Relaxed structures: In3V2As3

In In3V2As3, every In atom was replaced by Mg, Al or Ga. Each began in the structure of In3V2As3, and the atoms and the lattice relaxed within its symmetry.

Al3V2As3 (R32), held on the lattice of In3V2As3, spin-polarized, relaxed in PBEsol (VASP):
{"group": "R32", "cell": {"a": 7.852, "c": 8.621}, "sites": [["Al", "9d", 0, 0.2392, 0], ["As", "9e", 0, 0.7728, 0.5], ["V", "6c", 0, 0, 0.268]]}
